Monoclinic Hf2Ta3CN4 from first principles

Hf2Ta3CN4 was modelled from Hf2Nb3CN4 (Cm; itself made from NbN by substitution) by replacing Nb by Ta.

Method
The geometry is from PBEsol (VASP, 520 eV cutoff) under symmetry constraints. Values from the machine-learned potential PET-OMat-S follow a separate relaxation.

Computing times, on virtual CPUs of a shared server
Method | k-points | One run
PBEsol (VASP) | 10×10×10 | 3.1 min on 8 CPUs
SCAN (VASP) | 10×10×10 | 4.1 min on 16 CPUs
PET-OMat-S | n/a | under 1 s on 1 CPU
One run is the wall time to compute the 10-atom cell from scratch, at fixed geometry with those k-points, plus any analysis of its bands, orbitals and charges, which differs between methods.

The formation energy's elemental references include diamond-cubic C. The density of states is a broadened average over interpolated bands, and can be 20% or more from the value at the Fermi level itself.

Structure
{"space_group": "Cm (No. 8)", "abc_angstrom": [10.448, 3.141, 7.651], "angles": [90, 119.21, 90], "sites": [["C", "2a", 0.9982, 0, 0.0023], ["N", "2a", 0.2009, 0, 0.7977], ["N", "2a", 0.4022, 0, 0.5945], ["N", "2a", 0.6026, 0, 0.4043], ["N", "2a", 0.7961, 0, 0.2021], ["Ta", "2a", 0.4093, 0, 0.1098], ["Ta", "2a", 0.9951, 0, 0.4896], ["Ta", "2a", 0.1924, 0, 0.2958], ["Hf", "2a", 0.6009, 0, 0.9039], ["Hf", "2a", 0.8023, 0, 0.7002]]}

Properties
Property | Method and value
Formation energy (eV/atom) | PBEsol gives −1.340, PET-OMat-S gives −1.211
Volume per atom (Å³) | PBEsol gives 10.96, PET-OMat-S gives 11.31
Bulk modulus (GPa) | PET-OMat-S gives 273
Density of states within 0.4 eV of E_F (states/eV per atom) | PBEsol gives 0.33

It has no band gap in PBEsol, and the states at the Fermi level are mainly Ta d and Hf d.

Stability
At 0 K, PET-OMat-S finds it unstable, with imaginary vibration in a supercell of 80 atoms (down to 69i cm⁻¹).